Relaxed structures: Rb3TeF

Biaxial strain was applied to Rb3TeF in the (001) plane. Positive strain is tensile. Indices refer to the conventional cell of the ordered crystal (Pm-3m). The atoms and the rest of the lattice relaxed, so that the only stress is the imposed one.

Rb3TeF (Pm-3m), relaxed in LDA (VASP):
{"group": "Pm-3m", "cell": {"a": 5.353}, "sites": [["F", "1b", 0.5, 0.5, 0.5], ["Rb", "3c", 0, 0.5, 0.5], ["Te", "1a", 0, 0, 0]]}

Rb3TeF (Pm-3m), +1% biaxial strain in the (001) plane, relaxed in HSE06 (our DFT code):
{"group": "P4/mmm", "cell": {"a": 5.609, "c": 5.527}, "sites": [["F", "1d", 0.5, 0.5, 0.5], ["Rb", "1c", 0.5, 0.5, 0], ["Rb", "2e", 0, 0.5, 0.5], ["Te", "1a", 0, 0, 0]]}

Rb3TeF (Pm-3m), +1% biaxial strain in the (001) plane, relaxed in PBEsol (GPAW):
{"group": "P4/mmm", "cell": {"a": 5.525, "c": 5.445}, "sites": [["F", "1d", 0.5, 0.5, 0.5], ["Rb", "1c", 0.5, 0.5, 0], ["Rb", "2e", 0, 0.5, 0.5], ["Te", "1a", 0, 0, 0]]}

Rb3TeF (Pm-3m), +1% biaxial strain in the (001) plane, relaxed in r2SCAN (our DFT code):
{"group": "P4/mmm", "cell": {"a": 5.579, "c": 5.498}, "sites": [["F", "1d", 0.5, 0.5, 0.5], ["Rb", "1c", 0.5, 0.5, 0], ["Rb", "2e", 0, 0.5, 0.5], ["Te", "1a", 0, 0, 0]]}

Rb3TeF (Pm-3m), +1% biaxial strain in the (001) plane, relaxed in LDA (VASP):
{"group": "P4/mmm", "cell": {"a": 5.406, "c": 5.328}, "sites": [["F", "1d", 0.5, 0.5, 0.5], ["Rb", "1c", 0.5, 0.5, 0], ["Rb", "2e", 0, 0.5, 0.5], ["Te", "1a", 0, 0, 0]]}

Rb3TeF (Pm-3m), +2% biaxial strain in the (001) plane, relaxed in HSE06 (our DFT code):
{"group": "P4/mmm", "cell": {"a": 5.664, "c": 5.501}, "sites": [["F", "1d", 0.5, 0.5, 0.5], ["Rb", "1c", 0.5, 0.5, 0], ["Rb", "2e", 0, 0.5, 0.5], ["Te", "1a", 0, 0, 0]]}

Rb3TeF (Pm-3m), +2% biaxial strain in the (001) plane, relaxed in PBEsol (GPAW):
{"group": "P4/mmm", "cell": {"a": 5.58, "c": 5.421}, "sites": [["F", "1d", 0.5, 0.5, 0.5], ["Rb", "1c", 0.5, 0.5, 0], ["Rb", "2e", 0, 0.5, 0.5], ["Te", "1a", 0, 0, 0]]}

Rb3TeF (Pm-3m), +2% biaxial strain in the (001) plane, relaxed in r2SCAN (our DFT code):
{"group": "P4/mmm", "cell": {"a": 5.634, "c": 5.474}, "sites": [["F", "1d", 0.5, 0.5, 0.5], ["Rb", "1c", 0.5, 0.5, 0], ["Rb", "2e", 0, 0.5, 0.5], ["Te", "1a", 0, 0, 0]]}

Rb3TeF (Pm-3m), +2% biaxial strain in the (001) plane, relaxed in LDA (VASP):
{"group": "P4/mmm", "cell": {"a": 5.46, "c": 5.304}, "sites": [["F", "1d", 0.5, 0.5, 0.5], ["Rb", "1c", 0.5, 0.5, 0], ["Rb", "2e", 0, 0.5, 0.5], ["Te", "1a", 0, 0, 0]]}

Rb3TeF (Pm-3m), +3% biaxial strain in the (001) plane, relaxed in HSE06 (our DFT code):
{"group": "P4/mmm", "cell": {"a": 5.72, "c": 5.476}, "sites": [["F", "1d", 0.5, 0.5, 0.5], ["Rb", "1c", 0.5, 0.5, 0], ["Rb", "2e", 0, 0.5, 0.5], ["Te", "1a", 0, 0, 0]]}

Rb3TeF (Pm-3m), +3% biaxial strain in the (001) plane, relaxed in PBEsol (GPAW):
{"group": "P4/mmm", "cell": {"a": 5.634, "c": 5.398}, "sites": [["F", "1d", 0.5, 0.5, 0.5], ["Rb", "1c", 0.5, 0.5, 0], ["Rb", "2e", 0, 0.5, 0.5], ["Te", "1a", 0, 0, 0]]}

Rb3TeF (Pm-3m), +3% biaxial strain in the (001) plane, relaxed in r2SCAN (our DFT code):
{"group": "P4/mmm", "cell": {"a": 5.689, "c": 5.451}, "sites": [["F", "1d", 0.5, 0.5, 0.5], ["Rb", "1c", 0.5, 0.5, 0], ["Rb", "2e", 0, 0.5, 0.5], ["Te", "1a", 0, 0, 0]]}

Rb3TeF (Pm-3m), +3% biaxial strain in the (001) plane, relaxed in LDA (VASP):
{"group": "P4/mmm", "cell": {"a": 5.513, "c": 5.282}, "sites": [["F", "1d", 0.5, 0.5, 0.5], ["Rb", "1c", 0.5, 0.5, 0], ["Rb", "2e", 0, 0.5, 0.5], ["Te", "1a", 0, 0, 0]]}

Rb3TeF (Pm-3m), +3% biaxial strain in the (001) plane, other dimensions held, relaxed in HSE06 (our DFT code):
{"group": "P4/mmm", "cell": {"a": 5.72, "c": 5.553}, "sites": [["F", "1d", 0.5, 0.5, 0.5], ["Rb", "1c", 0.5, 0.5, 0], ["Rb", "2e", 0, 0.5, 0.5], ["Te", "1a", 0, 0, 0]]}

Rb3TeF (Pm-3m), +3% biaxial strain in the (001) plane, other dimensions held, relaxed in PBEsol (GPAW):
{"group": "P4/mmm", "cell": {"a": 5.634, "c": 5.47}, "sites": [["F", "1d", 0.5, 0.5, 0.5], ["Rb", "1c", 0.5, 0.5, 0], ["Rb", "2e", 0, 0.5, 0.5], ["Te", "1a", 0, 0, 0]]}

Rb3TeF (Pm-3m), +3% biaxial strain in the (001) plane, other dimensions held, relaxed in r2SCAN (our DFT code):
{"group": "P4/mmm", "cell": {"a": 5.689, "c": 5.523}, "sites": [["F", "1d", 0.5, 0.5, 0.5], ["Rb", "1c", 0.5, 0.5, 0], ["Rb", "2e", 0, 0.5, 0.5], ["Te", "1a", 0, 0, 0]]}

Rb3TeF (Pm-3m), +3% biaxial strain in the (001) plane, other dimensions held, relaxed in LDA (VASP):
{"group": "P4/mmm", "cell": {"a": 5.513, "c": 5.353}, "sites": [["F", "1d", 0.5, 0.5, 0.5], ["Rb", "1c", 0.5, 0.5, 0], ["Rb", "2e", 0, 0.5, 0.5], ["Te", "1a", 0, 0, 0]]}
